Relaxed structures: HfMoWN3

Hydrostatic pressure was applied to HfMoWN3. The atoms and the lattice relaxed at each pressure.

HfMoWN3 (Imm2), unstable to distortion according to a learned potential, relaxed in r2SCAN:
{"group": "Imm2", "cell": {"a": 2.901, "b": 3.906, "c": 11.83}, "sites": [["Hf", "2a", 0, 0, 0.3434], ["Mo", "2a", 0, 0, 0.6517], ["N", "2a", 0, 0, 0.171], ["N", "2a", 0, 0, 0.8249], ["N", "2b", 0, 0.5, 0.0037], ["W", "2a", 0, 0, 0.0052]]}

HfMoWN3 (Imm2), unstable to distortion according to a learned potential, relaxed in PBEsol:
{"group": "Imm2", "cell": {"a": 2.87, "b": 3.913, "c": 11.726}, "sites": [["Hf", "2a", 0, 0, 0.3438], ["Mo", "2a", 0, 0, 0.6511], ["N", "2a", 0, 0, 0.1705], ["N", "2a", 0, 0, 0.825], ["N", "2b", 0, 0.5, 0.0063], ["W", "2a", 0, 0, 0.0033]]}

HfMoWN3 (Imm2), at 2.5 GPa, relaxed in r2SCAN:
{"group": "Imm2", "cell": {"a": 2.887, "b": 3.897, "c": 11.806}, "sites": [["Hf", "2a", 0, 0, 0.3436], ["Mo", "2a", 0, 0, 0.6517], ["N", "2a", 0, 0, 0.171], ["N", "2a", 0, 0, 0.8249], ["N", "2b", 0, 0.5, 0.0037], ["W", "2a", 0, 0, 0.005]]}

HfMoWN3 (Imm2), at 2.5 GPa, relaxed in PBEsol:
{"group": "Imm2", "cell": {"a": 2.858, "b": 3.904, "c": 11.704}, "sites": [["Hf", "2a", 0, 0, 0.344], ["Mo", "2a", 0, 0, 0.651], ["N", "2a", 0, 0, 0.1706], ["N", "2a", 0, 0, 0.8249], ["N", "2b", 0, 0.5, 0.0063], ["W", "2a", 0, 0, 0.0032]]}

HfMoWN3 (Imm2), at 5 GPa, relaxed in r2SCAN:
{"group": "Imm2", "cell": {"a": 2.874, "b": 3.888, "c": 11.783}, "sites": [["Hf", "2a", 0, 0, 0.3437], ["Mo", "2a", 0, 0, 0.6517], ["N", "2a", 0, 0, 0.1711], ["N", "2a", 0, 0, 0.825], ["N", "2b", 0, 0.5, 0.0038], ["W", "2a", 0, 0, 0.0048]]}

HfMoWN3 (Imm2), at 5 GPa, relaxed in PBEsol:
{"group": "Imm2", "cell": {"a": 2.845, "b": 3.893, "c": 11.689}, "sites": [["Hf", "2a", 0, 0, 0.344], ["Mo", "2a", 0, 0, 0.6511], ["N", "2a", 0, 0, 0.1706], ["N", "2a", 0, 0, 0.8249], ["N", "2b", 0, 0.5, 0.0062], ["W", "2a", 0, 0, 0.0031]]}

HfMoWN3 (Imm2), at 7.5 GPa, relaxed in r2SCAN:
{"group": "Imm2", "cell": {"a": 2.862, "b": 3.88, "c": 11.761}, "sites": [["Hf", "2a", 0, 0, 0.3438], ["Mo", "2a", 0, 0, 0.6516], ["N", "2a", 0, 0, 0.1711], ["N", "2a", 0, 0, 0.825], ["N", "2b", 0, 0.5, 0.0038], ["W", "2a", 0, 0, 0.0046]]}

HfMoWN3 (Imm2), at 7.5 GPa, relaxed in PBEsol:
{"group": "Imm2", "cell": {"a": 2.833, "b": 3.884, "c": 11.669}, "sites": [["Hf", "2a", 0, 0, 0.3441], ["Mo", "2a", 0, 0, 0.6512], ["N", "2a", 0, 0, 0.1707], ["N", "2a", 0, 0, 0.8249], ["N", "2b", 0, 0.5, 0.0062], ["W", "2a", 0, 0, 0.003]]}
